Relaxed structures: Au3Cu

Shear strain was applied to Au3Cu between [110] and [001]. The strain is the decrease of the right angle between them, in hundredths of a radian. Only the atoms relaxed in the strained cells.

Au3Cu (Pm-3m), relaxed in MS2 (GPAW):
{"group": "Pm-3m", "cell": {"a": 3.986}, "sites": [["Au", "3c", 0, 0.5, 0.5], ["Cu", "1a", 0, 0, 0]]}

Au3Cu (Pm-3m), +1.2% shear strain between [110] and [001], relaxed in r2SCAN (our DFT code):
{"group": "C2/m", "cell": {"a": 5.672, "b": 5.672, "c": 4.011, "beta": 90.69}, "sites": [["Au", "2b", 0, 0.5, 0], ["Au", "4f", 0.25, 0.25, 0.5], ["Cu", "2a", 0, 0, 0]]}

Au3Cu (Pm-3m), +1.2% shear strain between [110] and [001], relaxed in PBEsol (our DFT code):
{"group": "C2/m", "cell": {"a": 5.62, "b": 5.62, "c": 3.974, "beta": 90.69}, "sites": [["Au", "2b", 0, 0.5, 0], ["Au", "4f", 0.25, 0.25, 0.5], ["Cu", "2a", 0, 0, 0]]}

Au3Cu (Pm-3m), +1.2% shear strain between [110] and [001], relaxed in WC (GPAW):
{"group": "C2/m", "cell": {"a": 5.665, "b": 5.665, "c": 4.005, "beta": 90.69}, "sites": [["Au", "2b", 0, 0.5, 0], ["Au", "4f", 0.25, 0.25, 0.5], ["Cu", "2a", 0, 0, 0]]}

Au3Cu (Pm-3m), +1.2% shear strain between [110] and [001], relaxed in MS1 (VASP):
{"group": "C2/m", "cell": {"a": 5.605, "b": 5.605, "c": 3.963, "beta": 90.69}, "sites": [["Au", "2b", 0, 0.5, 0], ["Au", "4f", 0.25, 0.25, 0.5], ["Cu", "2a", 0, 0, 0]]}

Au3Cu (Pm-3m), +1.2% shear strain between [110] and [001], relaxed in MS2 (GPAW):
{"group": "C2/m", "cell": {"a": 5.636, "b": 5.636, "c": 3.986, "beta": 90.69}, "sites": [["Au", "2b", 0, 0.5, 0], ["Au", "4f", 0.25, 0.25, 0.5], ["Cu", "2a", 0, 0, 0]]}

Au3Cu (Pm-3m), +1.2% shear strain between [110] and [001], relaxed in HISS (our DFT code):
{"group": "C2/m", "cell": {"a": 5.686, "b": 5.686, "c": 4.02, "beta": 90.69}, "sites": [["Au", "2b", 0, 0.5, 0], ["Au", "4f", 0.25, 0.25, 0.5], ["Cu", "2a", 0, 0, 0]]}

Au3Cu (Pm-3m), +1.2% shear strain between [110] and [001], relaxed in HSE06 (our DFT code):
{"group": "C2/m", "cell": {"a": 5.691, "b": 5.691, "c": 4.024, "beta": 90.69}, "sites": [["Au", "2b", 0, 0.5, 0], ["Au", "4f", 0.25, 0.25, 0.5], ["Cu", "2a", 0, 0, 0]]}

Au3Cu (Pm-3m), +2.4% shear strain between [110] and [001], relaxed in r2SCAN (our DFT code):
{"group": "C2/m", "cell": {"a": 5.673, "b": 5.672, "c": 4.011, "beta": 91.38}, "sites": [["Au", "2b", 0, 0.5, 0], ["Au", "4f", 0.25, 0.25, 0.5], ["Cu", "2a", 0, 0, 0]]}

Au3Cu (Pm-3m), +2.4% shear strain between [110] and [001], relaxed in PBEsol (our DFT code):
{"group": "C2/m", "cell": {"a": 5.621, "b": 5.62, "c": 3.974, "beta": 91.38}, "sites": [["Au", "2b", 0, 0.5, 0], ["Au", "4f", 0.25, 0.25, 0.5], ["Cu", "2a", 0, 0, 0]]}

Au3Cu (Pm-3m), +2.4% shear strain between [110] and [001], relaxed in WC (GPAW):
{"group": "C2/m", "cell": {"a": 5.665, "b": 5.665, "c": 4.006, "beta": 91.38}, "sites": [["Au", "2b", 0, 0.5, 0], ["Au", "4f", 0.25, 0.25, 0.5], ["Cu", "2a", 0, 0, 0]]}

Au3Cu (Pm-3m), +2.4% shear strain between [110] and [001], relaxed in MS1 (VASP):
{"group": "C2/m", "cell": {"a": 5.605, "b": 5.605, "c": 3.964, "beta": 91.38}, "sites": [["Au", "2b", 0, 0.5, 0], ["Au", "4f", 0.25, 0.25, 0.5], ["Cu", "2a", 0, 0, 0]]}

Au3Cu (Pm-3m), +2.4% shear strain between [110] and [001], relaxed in MS2 (GPAW):
{"group": "C2/m", "cell": {"a": 5.637, "b": 5.636, "c": 3.986, "beta": 91.38}, "sites": [["Au", "2b", 0, 0.5, 0], ["Au", "4f", 0.25, 0.25, 0.5], ["Cu", "2a", 0, 0, 0]]}

Au3Cu (Pm-3m), +2.4% shear strain between [110] and [001], relaxed in HISS (our DFT code):
{"group": "C2/m", "cell": {"a": 5.686, "b": 5.686, "c": 4.021, "beta": 91.38}, "sites": [["Au", "2b", 0, 0.5, 0], ["Au", "4f", 0.25, 0.25, 0.5], ["Cu", "2a", 0, 0, 0]]}

Au3Cu (Pm-3m), +2.4% shear strain between [110] and [001], relaxed in HSE06 (our DFT code):
{"group": "C2/m", "cell": {"a": 5.692, "b": 5.691, "c": 4.025, "beta": 91.38}, "sites": [["Au", "2b", 0, 0.5, 0], ["Au", "4f", 0.25, 0.25, 0.5], ["Cu", "2a", 0, 0, 0]]}

Au3Cu (Pm-3m), +3.6% shear strain between [110] and [001], relaxed in r2SCAN (our DFT code):
{"group": "C2/m", "cell": {"a": 5.673, "b": 5.672, "c": 4.012, "beta": 92.06}, "sites": [["Au", "2b", 0, 0.5, 0], ["Au", "4f", 0.25, 0.25, 0.5], ["Cu", "2a", 0, 0, 0]]}

Au3Cu (Pm-3m), +3.6% shear strain between [110] and [001], relaxed in PBEsol (our DFT code):
{"group": "C2/m", "cell": {"a": 5.621, "b": 5.62, "c": 3.975, "beta": 92.06}, "sites": [["Au", "2b", 0, 0.5, 0], ["Au", "4f", 0.25, 0.25, 0.5], ["Cu", "2a", 0, 0, 0]]}

Au3Cu (Pm-3m), +3.6% shear strain between [110] and [001], relaxed in WC (GPAW):
{"group": "C2/m", "cell": {"a": 5.665, "b": 5.665, "c": 4.006, "beta": 92.06}, "sites": [["Au", "2b", 0, 0.5, 0], ["Au", "4f", 0.25, 0.25, 0.5], ["Cu", "2a", 0, 0, 0]]}

Au3Cu (Pm-3m), +3.6% shear strain between [110] and [001], relaxed in MS1 (VASP):
{"group": "C2/m", "cell": {"a": 5.606, "b": 5.605, "c": 3.964, "beta": 92.06}, "sites": [["Au", "2b", 0, 0.5, 0], ["Au", "4f", 0.25, 0.25, 0.5], ["Cu", "2a", 0, 0, 0]]}

Au3Cu (Pm-3m), +3.6% shear strain between [110] and [001], relaxed in MS2 (GPAW):
{"group": "C2/m", "cell": {"a": 5.637, "b": 5.636, "c": 3.986, "beta": 92.06}, "sites": [["Au", "2b", 0, 0.5, 0], ["Au", "4f", 0.25, 0.25, 0.5], ["Cu", "2a", 0, 0, 0]]}

Au3Cu (Pm-3m), +3.6% shear strain between [110] and [001], relaxed in HISS (our DFT code):
{"group": "C2/m", "cell": {"a": 5.687, "b": 5.686, "c": 4.021, "beta": 92.06}, "sites": [["Au", "2b", 0, 0.5, 0], ["Au", "4f", 0.25, 0.25, 0.5], ["Cu", "2a", 0, 0, 0]]}

Au3Cu (Pm-3m), +3.6% shear strain between [110] and [001], relaxed in HSE06 (our DFT code):
{"group": "C2/m", "cell": {"a": 5.692, "b": 5.691, "c": 4.025, "beta": 92.06}, "sites": [["Au", "2b", 0, 0.5, 0], ["Au", "4f", 0.25, 0.25, 0.5], ["Cu", "2a", 0, 0, 0]]}
